Relaxed structures: Zr4BN3

Hydrostatic pressure was applied to Zr4BN3. The atoms and the lattice relaxed at each pressure.

Zr4BN3 (Pm-3m), relaxed in r2SCAN (our DFT code):
{"group": "Pm-3m", "cell": {"a": 4.656}, "sites": [["B", "1b", 0.5, 0.5, 0.5], ["N", "3d", 0, 0, 0.5], ["Zr", "1a", 0, 0, 0], ["Zr", "3c", 0, 0.5, 0.5]]}

Zr4BN3 (Pm-3m), relaxed in PBEsol (GPAW):
{"group": "Pm-3m", "cell": {"a": 4.612}, "sites": [["B", "1b", 0.5, 0.5, 0.5], ["N", "3d", 0, 0, 0.5], ["Zr", "1a", 0, 0, 0], ["Zr", "3c", 0, 0.5, 0.5]]}

Zr4BN3 (Pm-3m), relaxed in AM05 (VASP):
{"group": "Pm-3m", "cell": {"a": 4.616}, "sites": [["B", "1b", 0.5, 0.5, 0.5], ["N", "3d", 0, 0, 0.5], ["Zr", "1a", 0, 0, 0], ["Zr", "3c", 0, 0.5, 0.5]]}

Zr4BN3 (Pm-3m), relaxed in r2SCAN+SOC (our DFT code):
{"group": "Pm-3m", "cell": {"a": 4.656}, "sites": [["B", "1b", 0.5, 0.5, 0.5], ["N", "3d", 0, 0, 0.5], ["Zr", "1a", 0, 0, 0], ["Zr", "3c", 0, 0.5, 0.5]]}

Zr4BN3 (Pm-3m), relaxed in OFR2 (VASP):
{"group": "Pm-3m", "cell": {"a": 4.638}, "sites": [["B", "1b", 0.5, 0.5, 0.5], ["N", "3d", 0, 0, 0.5], ["Zr", "1a", 0, 0, 0], ["Zr", "3c", 0, 0.5, 0.5]]}

Zr4BN3 (Pm-3m), relaxed in HSE06 (our DFT code):
{"group": "Pm-3m", "cell": {"a": 4.634}, "sites": [["B", "1b", 0.5, 0.5, 0.5], ["N", "3d", 0, 0, 0.5], ["Zr", "1a", 0, 0, 0], ["Zr", "3c", 0, 0.5, 0.5]]}

Zr4BN3 (Pm-3m), at 2 GPa, relaxed in r2SCAN (our DFT code):
{"group": "Pm-3m", "cell": {"a": 4.643}, "sites": [["B", "1b", 0.5, 0.5, 0.5], ["N", "3d", 0, 0, 0.5], ["Zr", "1a", 0, 0, 0], ["Zr", "3c", 0, 0.5, 0.5]]}

Zr4BN3 (Pm-3m), at 2 GPa, relaxed in PBEsol (GPAW):
{"group": "Pm-3m", "cell": {"a": 4.599}, "sites": [["B", "1b", 0.5, 0.5, 0.5], ["N", "3d", 0, 0, 0.5], ["Zr", "1a", 0, 0, 0], ["Zr", "3c", 0, 0.5, 0.5]]}

Zr4BN3 (Pm-3m), at 2 GPa, relaxed in r2SCAN+SOC (our DFT code):
{"group": "Pm-3m", "cell": {"a": 4.643}, "sites": [["B", "1b", 0.5, 0.5, 0.5], ["N", "3d", 0, 0, 0.5], ["Zr", "1a", 0, 0, 0], ["Zr", "3c", 0, 0.5, 0.5]]}

Zr4BN3 (Pm-3m), at 2 GPa, relaxed in OFR2 (VASP):
{"group": "Pm-3m", "cell": {"a": 4.625}, "sites": [["B", "1b", 0.5, 0.5, 0.5], ["N", "3d", 0, 0, 0.5], ["Zr", "1a", 0, 0, 0], ["Zr", "3c", 0, 0.5, 0.5]]}

Zr4BN3 (Pm-3m), at 2 GPa, relaxed in HSE06 (our DFT code):
{"group": "Pm-3m", "cell": {"a": 4.622}, "sites": [["B", "1b", 0.5, 0.5, 0.5], ["N", "3d", 0, 0, 0.5], ["Zr", "1a", 0, 0, 0], ["Zr", "3c", 0, 0.5, 0.5]]}

Zr4BN3 (Pm-3m), at 4 GPa, relaxed in r2SCAN (our DFT code):
{"group": "Pm-3m", "cell": {"a": 4.63}, "sites": [["B", "1b", 0.5, 0.5, 0.5], ["N", "3d", 0, 0, 0.5], ["Zr", "1a", 0, 0, 0], ["Zr", "3c", 0, 0.5, 0.5]]}

Zr4BN3 (Pm-3m), at 4 GPa, relaxed in PBEsol (GPAW):
{"group": "Pm-3m", "cell": {"a": 4.587}, "sites": [["B", "1b", 0.5, 0.5, 0.5], ["N", "3d", 0, 0, 0.5], ["Zr", "1a", 0, 0, 0], ["Zr", "3c", 0, 0.5, 0.5]]}

Zr4BN3 (Pm-3m), at 4 GPa, relaxed in r2SCAN+SOC (our DFT code):
{"group": "Pm-3m", "cell": {"a": 4.63}, "sites": [["B", "1b", 0.5, 0.5, 0.5], ["N", "3d", 0, 0, 0.5], ["Zr", "1a", 0, 0, 0], ["Zr", "3c", 0, 0.5, 0.5]]}

Zr4BN3 (Pm-3m), at 4 GPa, relaxed in OFR2 (VASP):
{"group": "Pm-3m", "cell": {"a": 4.613}, "sites": [["B", "1b", 0.5, 0.5, 0.5], ["N", "3d", 0, 0, 0.5], ["Zr", "1a", 0, 0, 0], ["Zr", "3c", 0, 0.5, 0.5]]}

Zr4BN3 (Pm-3m), at 4 GPa, relaxed in HSE06 (our DFT code):
{"group": "Pm-3m", "cell": {"a": 4.61}, "sites": [["B", "1b", 0.5, 0.5, 0.5], ["N", "3d", 0, 0, 0.5], ["Zr", "1a", 0, 0, 0], ["Zr", "3c", 0, 0.5, 0.5]]}

Zr4BN3 (Pm-3m), at 6 GPa, relaxed in r2SCAN (our DFT code):
{"group": "Pm-3m", "cell": {"a": 4.618}, "sites": [["B", "1b", 0.5, 0.5, 0.5], ["N", "3d", 0, 0, 0.5], ["Zr", "1a", 0, 0, 0], ["Zr", "3c", 0, 0.5, 0.5]]}

Zr4BN3 (Pm-3m), at 6 GPa, relaxed in PBEsol (GPAW):
{"group": "Pm-3m", "cell": {"a": 4.575}, "sites": [["B", "1b", 0.5, 0.5, 0.5], ["N", "3d", 0, 0, 0.5], ["Zr", "1a", 0, 0, 0], ["Zr", "3c", 0, 0.5, 0.5]]}

Zr4BN3 (Pm-3m), at 6 GPa, relaxed in r2SCAN+SOC (our DFT code):
{"group": "Pm-3m", "cell": {"a": 4.618}, "sites": [["B", "1b", 0.5, 0.5, 0.5], ["N", "3d", 0, 0, 0.5], ["Zr", "1a", 0, 0, 0], ["Zr", "3c", 0, 0.5, 0.5]]}

Zr4BN3 (Pm-3m), at 6 GPa, relaxed in OFR2 (VASP):
{"group": "Pm-3m", "cell": {"a": 4.601}, "sites": [["B", "1b", 0.5, 0.5, 0.5], ["N", "3d", 0, 0, 0.5], ["Zr", "1a", 0, 0, 0], ["Zr", "3c", 0, 0.5, 0.5]]}

Zr4BN3 (Pm-3m), at 6 GPa, relaxed in HSE06 (our DFT code):
{"group": "Pm-3m", "cell": {"a": 4.598}, "sites": [["B", "1b", 0.5, 0.5, 0.5], ["N", "3d", 0, 0, 0.5], ["Zr", "1a", 0, 0, 0], ["Zr", "3c", 0, 0.5, 0.5]]}

Zr4BN3 (Pm-3m), at 8 GPa, relaxed in r2SCAN (our DFT code):
{"group": "Pm-3m", "cell": {"a": 4.607}, "sites": [["B", "1b", 0.5, 0.5, 0.5], ["N", "3d", 0, 0, 0.5], ["Zr", "1a", 0, 0, 0], ["Zr", "3c", 0, 0.5, 0.5]]}

Zr4BN3 (Pm-3m), at 8 GPa, relaxed in PBEsol (GPAW):
{"group": "Pm-3m", "cell": {"a": 4.564}, "sites": [["B", "1b", 0.5, 0.5, 0.5], ["N", "3d", 0, 0, 0.5], ["Zr", "1a", 0, 0, 0], ["Zr", "3c", 0, 0.5, 0.5]]}

Zr4BN3 (Pm-3m), at 8 GPa, relaxed in AM05 (VASP):
{"group": "Pm-3m", "cell": {"a": 4.568}, "sites": [["B", "1b", 0.5, 0.5, 0.5], ["N", "3d", 0, 0, 0.5], ["Zr", "1a", 0, 0, 0], ["Zr", "3c", 0, 0.5, 0.5]]}

Zr4BN3 (Pm-3m), at 8 GPa, relaxed in r2SCAN+SOC (our DFT code):
{"group": "Pm-3m", "cell": {"a": 4.606}, "sites": [["B", "1b", 0.5, 0.5, 0.5], ["N", "3d", 0, 0, 0.5], ["Zr", "1a", 0, 0, 0], ["Zr", "3c", 0, 0.5, 0.5]]}

Zr4BN3 (Pm-3m), at 8 GPa, relaxed in OFR2 (VASP):
{"group": "Pm-3m", "cell": {"a": 4.589}, "sites": [["B", "1b", 0.5, 0.5, 0.5], ["N", "3d", 0, 0, 0.5], ["Zr", "1a", 0, 0, 0], ["Zr", "3c", 0, 0.5, 0.5]]}

Zr4BN3 (Pm-3m), at 8 GPa, relaxed in HSE06 (our DFT code):
{"group": "Pm-3m", "cell": {"a": 4.587}, "sites": [["B", "1b", 0.5, 0.5, 0.5], ["N", "3d", 0, 0, 0.5], ["Zr", "1a", 0, 0, 0], ["Zr", "3c", 0, 0.5, 0.5]]}
